Relaxed structures: MoCo3

In MoCo3, every Co atom was replaced by Ru, Rh or Ir. Each began in the structure of MoCo3, and the atoms and the lattice relaxed within its symmetry.

MoRu3 (P63/mmc), relaxed in PBE:
{"group": "P6_3/mmc", "cell": {"a": 5.494, "c": 4.355}, "sites": [["Mo", "2c", "1/3", "2/3", 0.25], ["Ru", "6h", 0.1666, 0.3331, 0.75]]}

MoRh3 (P63/mmc), relaxed in PBE:
{"group": "P6_3/mmc", "cell": {"a": 5.498, "c": 4.367}, "sites": [["Mo", "2c", "1/3", "2/3", 0.25], ["Rh", "6h", 0.167, 0.3339, 0.75]]}

MoIr3 (P63/mmc), relaxed in PBE:
{"group": "P6_3/mmc", "cell": {"a": 5.537, "c": 4.413}, "sites": [["Ir", "6h", 0.1665, 0.333, 0.75], ["Mo", "2c", "1/3", "2/3", 0.25]]}

MoRh3 (P63/mmc), held on the lattice of MoCo3, relaxed in PBE:
{"group": "P6_3/mmc", "cell": {"a": 5.103, "c": 4.084}, "sites": [["Mo", "2c", "1/3", "2/3", 0.25], ["Rh", "6h", 0.1665, 0.333, 0.75]]}

MoRh3 (P63/mmc), held on the lattice of MoCo3, relaxed in r2SCAN:
{"group": "P6_3/mmc", "cell": {"a": 5.047, "c": 4.115}, "sites": [["Mo", "2c", "1/3", "2/3", 0.25], ["Rh", "6h", 0.1664, 0.3328, 0.75]]}
